Tetragonal HfCu4Zn4 from first principles

The starting structure is a calculated one from the Alexandria database (agm003592903).

How was it computed?
The geometry is from r2SCAN (our DFT code, 500 eV cutoff) under symmetry constraints. Values from PBEsol (our DFT code) and the machine-learned potential PET-MAD-S 1.6 follow a separate relaxation.

Computing times, on virtual CPUs of a shared AMD EPYC server
Method | k-points | One run
r2SCAN (our DFT code) | 9×9×9 | 1.8 min on 1 CPU
r2SCAN (VASP) | 9×9×9 | not given
PBEsol (our DFT code) | 9×9×9 | 59 s on 1 CPU
r2SCAN+SOC (our DFT code) | 9×9×9 | 2.1 min on 2 CPUs
HSE06 (our DFT code) | 9×9×9 | 2.1 min on 16 CPUs
HSE12 (our DFT code) | 9×9×9 | 1.9 min on 16 CPUs
PET-MAD-S 1.6 | n/a | under 1 s on 1 CPU
One run is the wall time to compute the 9-atom cell from scratch, at fixed geometry with those k-points, plus any analysis of its bands, orbitals and charges, which differs between methods.

The density of states is a broadened average over interpolated bands, and can be 20% or more from the value at the Fermi level itself.

Where are the atoms?
The crystal is tetragonal, I4/mmm (No. 139), with a = 8.442 Å, c = 3.471 Å. Its sites are Cu 8h (0.327, 0.327, 0); Zn 8i (0, 0.332, 0); Hf 2a (0, 0, 0).

What does the calculation predict?
Property | r2SCAN | PBEsol | PET-MAD-S 1.6
Formation energy (eV/atom) | −0.074 | −0.076 | −0.080
Volume per atom (Å³) | 13.74 | 13.55 | 13.69
Bulk modulus (GPa) | n/a | 126 | 113
Density of states at E_F (states/eV per atom) | 0.29 | 0.31 | n/a
Highest phonon at Γ (cm⁻¹) | n/a | 201 | 204

It has no band gap in r2SCAN. It has none in HSE06 or HSE12 either.

What is known of its stability?
At 0 K, PBEsol finds no imaginary vibration at the zone centre.